Relaxed structures: Ti5Pt4NiGe5

One point defect at a time was put into Ti5Pt4NiGe5: Ti vacancy (site 1 of 5); O interstitial. The perfect cell has 45 atoms. Its lattice was held, and the atoms relaxed.

A neutral Ti vacancy (site 1 of 5) in Ti5Pt4NiGe5 (Cm), 45-atom cell, spin-polarized, relaxed in r2SCAN:
44
Lattice="6.244 -3.605 0 0 -7.2099 0 0 2.4033 -17.0083" pbc="T T T"
Pt 2.125 -5.983 -16.257
Pt 6.201 -5.983 -16.257
Pt 4.163 -2.454 -16.257
Ge 4.163 -7.229 -15.391
Ge 2.065 -3.596 -15.391
Ge 0.016 0.009 -15.391
Ti 2.099 -5.998 -13.667
Ti 6.226 -5.998 -13.667
Ti 4.163 -2.425 -13.667
Pt 4.163 -7.217 -12.802
Pt 2.075 -3.601 -12.802
Pt 0.006 0.004 -12.802
Ge 0 -4.806 -11.906
Ge 4.163 -4.806 -11.902
Ge 2.081 -1.201 -11.906
Ti 4.163 -7.212 -10.205
Ti 2.08 -3.605 -10.204
Ti 0.002 0 -10.204
Pt 0.001 -4.807 -9.323
Pt 4.163 -4.806 -9.326
Pt 2.08 -1.202 -9.323
Ge 2.083 -6.009 -8.439
Ge 6.242 -6.009 -8.439
Ge 4.163 -2.401 -8.439
Ti 0.007 -4.81 -6.732
Ti 4.163 -4.799 -6.733
Ti 2.074 -1.206 -6.732
Pt 2.091 -6.013 -5.861
Pt 6.235 -6.013 -5.861
Pt 4.163 -2.392 -5.861
Ge 4.163 -7.209 -4.914
Ge 2.081 -3.604 -4.945
Ge 0 0.001 -4.945
Ti 2.089 -6.013 -3.273
Ti 6.236 -6.013 -3.273
Ti 4.163 -2.395 -3.273
Ni 4.163 -7.21 -2.48
Ni 2.081 -3.605 -2.55
Ni 0 0 -2.55
Ge 0.009 -4.812 -1.826
Ge 4.163 -4.796 -1.826
Ge 2.072 -1.207 -1.826
Ti 2.081 -3.605 -0.184
Ti 0 0 -0.184

A neutral Ti vacancy (site 1 of 5) in Ti5Pt4NiGe5 (Cm), 45-atom cell, spin-polarized, relaxed in PBEsol (doubtful):
44
Lattice="6.2149 -3.5883 0.0001 0.0001 -7.1764 -0.0001 -0.0003 2.392 -16.9288" pbc="T T T"
Pt 2.113 -5.956 -16.194
Pt 6.173 -5.956 -16.194
Pt 4.143 -2.436 -16.19
Ge 4.143 -7.182 -15.326
Ge 2.066 -3.584 -15.328
Ge 0.005 0.004 -15.328
Ti 2.088 -5.969 -13.614
Ti 6.198 -5.969 -13.614
Ti 4.143 -2.409 -13.613
Pt 4.143 -7.181 -12.745
Pt 2.065 -3.583 -12.746
Pt 0.006 0.005 -12.746
Ge 0 -4.782 -11.852
Ge 2.071 -1.194 -11.852
Ge 4.143 -4.782 -11.849
Ti 4.143 -7.178 -10.16
Ti 2.07 -3.587 -10.159
Ti 0.001 0.001 -10.159
Pt 0.001 -4.785 -9.278
Pt 4.143 -4.783 -9.28
Pt 2.07 -1.197 -9.278
Ge 2.074 -5.981 -8.396
Ge 6.212 -5.981 -8.396
Ge 4.143 -2.389 -8.395
Ti 0.009 -4.79 -6.696
Ti 4.143 -4.774 -6.697
Ti 2.062 -1.202 -6.696
Pt 2.084 -5.988 -5.826
Pt 6.202 -5.988 -5.826
Pt 4.143 -2.379 -5.826
Ge 4.143 -7.177 -4.877
Ge 2.071 -3.589 -4.92
Ge 0 0 -4.92
Ti 2.076 -5.985 -3.245
Ti 6.21 -5.985 -3.245
Ti 4.143 -2.392 -3.245
Ni 2.072 -3.59 -2.539
Ni -0.001 -0.002 -2.539
Ni 4.143 -7.181 -2.45
Ge 0.014 -4.794 -1.826
Ge 4.143 -4.773 -1.823
Ge 2.057 -1.206 -1.826
Ti 2.073 -3.588 -0.176
Ti 6.214 -3.589 -0.176

A neutral Ti vacancy (site 1 of 5) in Ti5Pt4NiGe5 (Cm), 45-atom cell, spin-polarized, relaxed in r2SCAN+rVV10:
44
Lattice="6.2268 -3.595 0 0 -7.1901 0 0 2.3967 -16.9603" pbc="T T T"
Pt 2.126 -5.963 -16.214
Pt 6.177 -5.963 -16.214
Pt 4.151 -2.456 -16.214
Ge 4.151 -7.213 -15.35
Ge 2.056 -3.584 -15.35
Ge 0.02 0.012 -15.35
Ti 2.095 -5.981 -13.631
Ti 6.208 -5.981 -13.631
Ti 4.151 -2.419 -13.631
Pt 4.151 -7.197 -12.767
Pt 2.069 -3.591 -12.767
Pt 0.007 0.004 -12.767
Ge 0 -4.793 -11.873
Ge 4.151 -4.793 -11.869
Ge 2.076 -1.198 -11.873
Ti 4.151 -7.192 -10.177
Ti 2.074 -3.595 -10.176
Ti 0.002 0 -10.176
Pt 0.001 -4.794 -9.297
Pt 4.151 -4.792 -9.3
Pt 2.075 -1.199 -9.297
Ge 2.078 -5.992 -8.414
Ge 6.225 -5.992 -8.414
Ge 4.151 -2.395 -8.414
Ti 0.007 -4.797 -6.712
Ti 4.151 -4.785 -6.714
Ti 2.069 -1.202 -6.712
Pt 2.085 -5.997 -5.843
Pt 6.217 -5.997 -5.843
Pt 4.151 -2.385 -5.844
Ge 4.151 -7.19 -4.896
Ge 2.076 -3.595 -4.931
Ge 0 0.001 -4.931
Ti 2.083 -5.997 -3.261
Ti 6.219 -5.997 -3.261
Ti 4.151 -2.389 -3.261
Ni 4.151 -7.191 -2.464
Ni 2.076 -3.595 -2.542
Ni 0 0 -2.542
Ge 0.008 -4.798 -1.822
Ge 4.151 -4.784 -1.822
Ge 2.067 -1.203 -1.822
Ti 2.076 -3.595 -0.182
Ti 0 0 -0.182

A neutral O interstitial in Ti5Pt4NiGe5 (Cm), 45-atom cell, relaxed in r2SCAN:
46
Lattice="6.244 -3.605 0 0 -7.2099 0 0 2.4033 -17.0083" pbc="T T T"
Pt 4.178 -2.477 -16.383
Pt 0.071 -2.381 -16.383
Pt 2.12 -6.031 -16.226
Ge 4.235 -7.252 -15.94
Ge 2.107 -3.601 -15.401
Ge 0.009 -0.025 -15.401
O 4.955 -7.667 -14.282
Ti 6.142 -6.093 -13.726
Ti 4.185 -2.273 -13.726
Ti 2.007 -5.965 -13.622
Pt 2.014 -3.55 -12.82
Pt 6.163 -3.573 -12.82
Pt 4.026 -7.13 -12.45
Ge 4.098 -4.712 -11.884
Ge 1.967 -1.192 -11.884
Ge 6.209 -8.391 -11.8
Ti 2.039 -3.568 -10.202
Ti 6.191 -3.586 -10.203
Ti 4.082 -7.163 -10.065
Pt 6.215 -8.394 -9.282
Pt 4.113 -4.745 -9.292
Pt 2.003 -1.188 -9.292
Ge 2.036 -5.981 -8.432
Ge 6.19 -5.988 -8.435
Ge 4.119 -2.366 -8.436
Ti 6.222 -8.398 -6.733
Ti 4.14 -4.793 -6.74
Ti 2.058 -1.189 -6.74
Pt 2.065 -5.997 -5.876
Pt 6.225 -5.997 -5.877
Pt 4.145 -2.394 -5.881
Ge 4.148 -7.204 -4.985
Ge 2.069 -3.595 -4.985
Ge 6.233 -3.598 -4.986
Ti 2.091 -6.014 -3.331
Ti 0.01 -2.411 -3.331
Ti 4.175 -2.411 -3.336
Ni 4.167 -7.224 -2.598
Ni 2.095 -3.603 -2.598
Ni 0.027 -0.017 -2.596
Ge 0.017 -4.816 -1.915
Ge 4.179 -4.818 -1.915
Ge 2.107 -1.217 -1.861
Ti 4.192 -7.209 -0.204
Ti 2.095 -3.632 -0.204
Ti 0.084 -0.049 -0.22

A neutral O interstitial in Ti5Pt4NiGe5 (Cm), 45-atom cell, relaxed in PBEsol:
46
Lattice="6.2149 -3.5883 0.0001 0.0001 -7.1764 -0.0001 -0.0003 2.392 -16.9288" pbc="T T T"
Pt 4.158 -2.466 -16.305
Pt 0.071 -2.369 -16.306
Pt 2.103 -5.999 -16.15
Ge 4.211 -7.216 -15.864
Ge 2.095 -3.583 -15.325
Ge 0.006 -0.024 -15.325
O 4.978 -7.659 -14.211
Ti 6.118 -6.058 -13.666
Ti 4.162 -2.269 -13.666
Ti 1.999 -5.938 -13.562
Pt 6.134 -3.559 -12.757
Pt 2.006 -3.532 -12.757
Pt 4.007 -7.097 -12.418
Ge 6.18 -8.351 -11.751
Ge 4.076 -4.691 -11.826
Ge 1.957 -1.184 -11.826
Ti 2.027 -3.552 -10.156
Ti 6.161 -3.567 -10.156
Ti 4.064 -7.131 -10.027
Pt 4.092 -4.725 -9.25
Pt 1.995 -1.181 -9.25
Pt 6.183 -8.353 -9.24
Ge 2.026 -5.954 -8.392
Ge 6.159 -5.959 -8.395
Ge 4.098 -2.354 -8.396
Ti 6.192 -8.359 -6.702
Ti 4.12 -4.771 -6.707
Ti 2.048 -1.183 -6.708
Pt 4.124 -2.382 -5.851
Pt 2.054 -5.969 -5.847
Pt 6.195 -5.969 -5.847
Ge 4.128 -7.169 -4.959
Ge 2.058 -3.578 -4.96
Ge 6.202 -3.58 -4.961
Ti 2.081 -5.986 -3.311
Ti 0.009 -2.399 -3.311
Ti 4.154 -2.4 -3.316
Ni 4.147 -7.19 -2.583
Ni 2.085 -3.586 -2.583
Ni 0.025 -0.016 -2.581
Ge 0.015 -4.794 -1.909
Ge 4.158 -4.794 -1.909
Ge 2.097 -1.211 -1.852
Ti 4.171 -7.176 -0.203
Ti 2.085 -3.613 -0.203
Ti 0.081 -0.048 -0.219

A neutral O interstitial in Ti5Pt4NiGe5 (Cm), 45-atom cell, relaxed in r2SCAN+rVV10:
46
Lattice="6.2268 -3.595 0 0 -7.1901 0 0 2.3967 -16.9603" pbc="T T T"
Pt 4.165 -2.47 -16.336
Pt 0.07 -2.373 -16.336
Pt 2.112 -6.013 -16.179
Ge 4.222 -7.231 -15.889
Ge 2.099 -3.59 -15.357
Ge 0.007 -0.024 -15.357
O 4.959 -7.656 -14.242
Ti 6.127 -6.071 -13.687
Ti 4.17 -2.27 -13.688
Ti 2.003 -5.95 -13.586
Pt 6.146 -3.564 -12.783
Pt 2.009 -3.54 -12.783
Pt 4.016 -7.111 -12.424
Ge 4.087 -4.7 -11.851
Ge 1.963 -1.189 -11.851
Ge 6.192 -8.368 -11.768
Ti 2.033 -3.559 -10.174
Ti 6.174 -3.575 -10.174
Ti 4.072 -7.144 -10.04
Pt 6.198 -8.371 -9.256
Pt 4.102 -4.733 -9.267
Pt 1.999 -1.185 -9.267
Ge 2.031 -5.965 -8.408
Ge 6.173 -5.971 -8.412
Ge 4.107 -2.36 -8.413
Ti 6.204 -8.375 -6.714
Ti 4.129 -4.78 -6.721
Ti 2.052 -1.186 -6.721
Pt 2.059 -5.981 -5.859
Pt 6.208 -5.98 -5.86
Pt 4.133 -2.387 -5.864
Ge 4.136 -7.184 -4.97
Ge 2.063 -3.585 -4.971
Ge 6.215 -3.588 -4.971
Ti 2.085 -5.997 -3.319
Ti 0.009 -2.404 -3.32
Ti 4.163 -2.404 -3.325
Ni 4.155 -7.204 -2.59
Ni 2.089 -3.592 -2.59
Ni 0.026 -0.016 -2.588
Ge 0.016 -4.802 -1.91
Ge 4.166 -4.804 -1.91
Ge 2.1 -1.213 -1.855
Ti 4.179 -7.189 -0.204
Ti 2.088 -3.62 -0.204
Ti 0.082 -0.048 -0.219
